Relaxed structures: Ge5Si

In Ge5Si, one Si atom in 6 was replaced by P or Mn. All runs used one cell of 36 atoms, in which the atoms and the lattice relaxed.

Ge5Si (P63mc), relaxed in MS2 (GPAW):
{"group": "P6_3mc", "cell": {"a": 3.965, "c": 19.647}, "sites": [["Ge", "2b", "1/3", "2/3", 0.1858], ["Ge", "2b", "1/3", "2/3", 0.3115], ["Ge", "2b", "1/3", "2/3", 0.5228], ["Ge", "2b", "1/3", "2/3", 0.8544], ["Ge", "2b", "1/3", "2/3", 0.9797], ["Si", "2b", "1/3", "2/3", 0.6458]]}

P substituting for Si in Ge5Si (P63mc), 1 in 6, spin-polarized, relaxed in PBE (GPAW):
{"group": "P31m", "cell": {"a": 6.986, "c": 19.898}, "sites": [["Ge", "1a", 0, 0, 0.0187], ["Ge", "1a", 0, 0, 0.1445], ["Ge", "1a", 0, 0, 0.4773], ["Ge", "1a", 0, 0, 0.6891], ["Ge", "1a", 0, 0, 0.8153], ["Ge", "2b", "1/3", "2/3", 0.0201], ["Ge", "2b", "1/3", "2/3", 0.1462], ["Ge", "2b", "1/3", "2/3", 0.4776], ["Ge", "2b", "1/3", "2/3", 0.688], ["Ge", "2b", "1/3", "2/3", 0.8143], ["Ge", "3c", 0, 0.3314, 0.1882], ["Ge", "3c", 0, 0.332, 0.6459], ["Ge", "3c", 0, 0.3342, 0.9768], ["Ge", "3c", 0, 0.3343, 0.5198], ["Ge", "3c", 0, 0.3347, 0.3145], ["P", "1a", 0, 0, 0.3545], ["Si", "2b", "1/3", "2/3", 0.3559], ["Si", "3c", 0, 0.3339, 0.8537]]}

P substituting for Si in Ge5Si (P63mc), 1 in 6, spin-polarized, relaxed in MS2 (GPAW):
{"group": "P31m", "cell": {"a": 6.878, "c": 19.588}, "sites": [["Ge", "1a", 0, 0, 0.0196], ["Ge", "1a", 0, 0, 0.1453], ["Ge", "1a", 0, 0, 0.4764], ["Ge", "1a", 0, 0, 0.689], ["Ge", "1a", 0, 0, 0.815], ["Ge", "2b", "1/3", "2/3", 0.021], ["Ge", "2b", "1/3", "2/3", 0.147], ["Ge", "2b", "1/3", "2/3", 0.4773], ["Ge", "2b", "1/3", "2/3", 0.6875], ["Ge", "2b", "1/3", "2/3", 0.8137], ["Ge", "3c", 0, 0.3316, 0.1889], ["Ge", "3c", 0, 0.3317, 0.6451], ["Ge", "3c", 0, 0.3338, 0.5191], ["Ge", "3c", 0, 0.3343, 0.9774], ["Ge", "3c", 0, 0.3357, 0.3146], ["P", "1a", 0, 0, 0.3537], ["Si", "2b", "1/3", "2/3", 0.3554], ["Si", "3c", 0, 0.3341, 0.854]]}

Mn substituting for Si in Ge5Si (P63mc), 1 in 6, spin-polarized, relaxed in PBE (GPAW):
{"group": "P31m", "cell": {"a": 6.984, "c": 19.895}, "sites": [["Ge", "1a", 0, 0, 0.0214], ["Ge", "1a", 0, 0, 0.1472], ["Ge", "1a", 0, 0, 0.4744], ["Ge", "1a", 0, 0, 0.6882], ["Ge", "1a", 0, 0, 0.8143], ["Ge", "2b", "1/3", "2/3", 0.0207], ["Ge", "2b", "1/3", "2/3", 0.1466], ["Ge", "2b", "1/3", "2/3", 0.4756], ["Ge", "2b", "1/3", "2/3", 0.6881], ["Ge", "2b", "1/3", "2/3", 0.8142], ["Ge", "3c", 0, 0.3329, 0.5189], ["Ge", "3c", 0, 0.3332, 0.9773], ["Ge", "3c", 0, 0.3332, 0.6449], ["Ge", "3c", 0, 0.3344, 0.1905], ["Ge", "3c", 0, 0.3362, 0.3166], ["Mn", "1a", 0, 0, 0.3513], ["Si", "2b", "1/3", "2/3", 0.353], ["Si", "3c", 0, 0.3336, 0.8541]]}

Mn substituting for Si in Ge5Si (P63mc), 1 in 6, spin-polarized, relaxed in MS2 (GPAW):
{"group": "P31m", "cell": {"a": 6.894, "c": 19.603}, "sites": [["Ge", "1a", 0, 0, 0.0213], ["Ge", "1a", 0, 0, 0.1471], ["Ge", "1a", 0, 0, 0.4757], ["Ge", "1a", 0, 0, 0.6881], ["Ge", "1a", 0, 0, 0.8142], ["Ge", "2b", "1/3", "2/3", 0.0206], ["Ge", "2b", "1/3", "2/3", 0.1463], ["Ge", "2b", "1/3", "2/3", 0.4762], ["Ge", "2b", "1/3", "2/3", 0.688], ["Ge", "2b", "1/3", "2/3", 0.8141], ["Ge", "3c", 0, 0.3331, 0.9776], ["Ge", "3c", 0, 0.3332, 0.6451], ["Ge", "3c", 0, 0.3333, 0.5192], ["Ge", "3c", 0, 0.3345, 0.1901], ["Ge", "3c", 0, 0.3402, 0.3159], ["Mn", "1a", 0, 0, 0.3506], ["Si", "2b", "1/3", "2/3", 0.3534], ["Si", "3c", 0, 0.3335, 0.854]]}
